Relaxed structures: YB2

In YB2, one Y atom in 8 was replaced by Cr, Rh or Ir. All runs used one cell of 24 atoms, in which the atoms and the lattice relaxed.

YB2 (P6/mmm), relaxed in r2SCAN+rVV10 (our DFT code):
{"group": "P6/mmm", "cell": {"a": 3.294, "c": 3.858}, "sites": [["B", "2d", "1/3", "2/3", 0.5], ["Y", "1a", 0, 0, 0]]}

Cr substituting for Y in YB2 (P6/mmm), 1 in 8, spin-polarized, relaxed in r2SCAN (our DFT code):
{"group": "P6/mmm", "cell": {"a": 6.502, "c": 7.604}, "sites": [["B", "4h", "1/3", "2/3", 0.2438], ["B", "12o", 0.1622, 0.3245, 0.244], ["Cr", "1a", 0, 0, 0], ["Y", "1b", 0, 0, 0.5], ["Y", "3f", 0, 0.5, 0], ["Y", "3g", 0, 0.5, 0.5]]}

Cr substituting for Y in YB2 (P6/mmm), 1 in 8, spin-polarized, relaxed in PBEsol (our DFT code):
{"group": "P6/mmm", "cell": {"a": 6.449, "c": 7.475}, "sites": [["B", "4h", "1/3", "2/3", 0.2435], ["B", "12o", 0.1616, 0.3232, 0.2414], ["Cr", "1a", 0, 0, 0], ["Y", "1b", 0, 0, 0.5], ["Y", "3f", 0, 0.5, 0], ["Y", "3g", 0, 0.5, 0.5]]}

Cr substituting for Y in YB2 (P6/mmm), 1 in 8, spin-polarized, relaxed in r2SCAN+rVV10 (our DFT code):
{"group": "P6/mmm", "cell": {"a": 6.492, "c": 7.587}, "sites": [["B", "4h", "1/3", "2/3", 0.2438], ["B", "12o", 0.1622, 0.3245, 0.2439], ["Cr", "1a", 0, 0, 0], ["Y", "1b", 0, 0, 0.5], ["Y", "3f", 0, 0.5, 0], ["Y", "3g", 0, 0.5, 0.5]]}

Cr substituting for Y in YB2 (P6/mmm), 1 in 8, spin-polarized, relaxed in HSE06 (our DFT code):
{"group": "P6/mmm", "cell": {"a": 6.487, "c": 7.581}, "sites": [["B", "4h", "1/3", "2/3", 0.244], ["B", "12o", 0.1628, 0.3257, 0.2453], ["Cr", "1a", 0, 0, 0], ["Y", "1b", 0, 0, 0.5], ["Y", "3f", 0, 0.5, 0], ["Y", "3g", 0, 0.5, 0.5]]}

Rh substituting for Y in YB2 (P6/mmm), 1 in 8, relaxed in r2SCAN (our DFT code):
{"group": "P6/mmm", "cell": {"a": 6.476, "c": 7.648}, "sites": [["B", "4h", "1/3", "2/3", 0.2406], ["B", "12o", 0.1636, 0.3272, 0.2478], ["Rh", "1a", 0, 0, 0], ["Y", "1b", 0, 0, 0.5], ["Y", "3f", 0, 0.5, 0], ["Y", "3g", 0, 0.5, 0.5]]}

Rh substituting for Y in YB2 (P6/mmm), 1 in 8, relaxed in PBEsol (our DFT code):
{"group": "P6/mmm", "cell": {"a": 6.431, "c": 7.547}, "sites": [["B", "4h", "1/3", "2/3", 0.2407], ["B", "12o", 0.1639, 0.3278, 0.2471], ["Rh", "1a", 0, 0, 0], ["Y", "1b", 0, 0, 0.5], ["Y", "3f", 0, 0.5, 0], ["Y", "3g", 0, 0.5, 0.5]]}

Rh substituting for Y in YB2 (P6/mmm), 1 in 8, relaxed in r2SCAN+rVV10 (our DFT code):
{"group": "P6/mmm", "cell": {"a": 6.466, "c": 7.63}, "sites": [["B", "4h", "1/3", "2/3", 0.2406], ["B", "12o", 0.1636, 0.3272, 0.2477], ["Rh", "1a", 0, 0, 0], ["Y", "1b", 0, 0, 0.5], ["Y", "3f", 0, 0.5, 0], ["Y", "3g", 0, 0.5, 0.5]]}

Rh substituting for Y in YB2 (P6/mmm), 1 in 8, relaxed in HSE06 (our DFT code):
{"group": "P6/mmm", "cell": {"a": 6.456, "c": 7.596}, "sites": [["B", "4h", "1/3", "2/3", 0.2402], ["B", "12o", 0.1634, 0.3269, 0.2479], ["Rh", "1a", 0, 0, 0], ["Y", "1b", 0, 0, 0.5], ["Y", "3f", 0, 0.5, 0], ["Y", "3g", 0, 0.5, 0.5]]}

Ir substituting for Y in YB2 (P6/mmm), 1 in 8, relaxed in r2SCAN (our DFT code):
{"group": "P6/mmm", "cell": {"a": 6.466, "c": 7.625}, "sites": [["B", "4h", "1/3", "2/3", 0.2397], ["B", "12o", 0.1633, 0.3265, 0.2468], ["Ir", "1a", 0, 0, 0], ["Y", "1b", 0, 0, 0.5], ["Y", "3f", 0, 0.5, 0], ["Y", "3g", 0, 0.5, 0.5]]}

Ir substituting for Y in YB2 (P6/mmm), 1 in 8, relaxed in PBEsol (our DFT code):
{"group": "P6/mmm", "cell": {"a": 6.425, "c": 7.524}, "sites": [["B", "4h", "1/3", "2/3", 0.24], ["B", "12o", 0.1636, 0.3272, 0.2461], ["Ir", "1a", 0, 0, 0], ["Y", "1b", 0, 0, 0.5], ["Y", "3f", 0, 0.5, 0], ["Y", "3g", 0, 0.5, 0.5]]}

Ir substituting for Y in YB2 (P6/mmm), 1 in 8, relaxed in LDA (Quantum ESPRESSO):
{"group": "P6/mmm", "cell": {"a": 6.376, "c": 7.483}, "sites": [["B", "4h", "1/3", "2/3", 0.2401], ["B", "12o", 0.1636, 0.3272, 0.246], ["Ir", "1a", 0, 0, 0], ["Y", "1b", 0, 0, 0.5], ["Y", "3f", 0, 0.5, 0], ["Y", "3g", 0, 0.5, 0.5]]}

Ir substituting for Y in YB2 (P6/mmm), 1 in 8, relaxed in r2SCAN+rVV10 (our DFT code):
{"group": "P6/mmm", "cell": {"a": 6.457, "c": 7.607}, "sites": [["B", "4h", "1/3", "2/3", 0.2397], ["B", "12o", 0.1633, 0.3266, 0.2468], ["Ir", "1a", 0, 0, 0], ["Y", "1b", 0, 0, 0.5], ["Y", "3f", 0, 0.5, 0], ["Y", "3g", 0, 0.5, 0.5]]}

Ir substituting for Y in YB2 (P6/mmm), 1 in 8, relaxed in HSE06 (our DFT code):
{"group": "P6/mmm", "cell": {"a": 6.447, "c": 7.573}, "sites": [["B", "4h", "1/3", "2/3", 0.2395], ["B", "12o", 0.1631, 0.3262, 0.2468], ["Ir", "1a", 0, 0, 0], ["Y", "1b", 0, 0, 0.5], ["Y", "3f", 0, 0.5, 0], ["Y", "3g", 0, 0.5, 0.5]]}
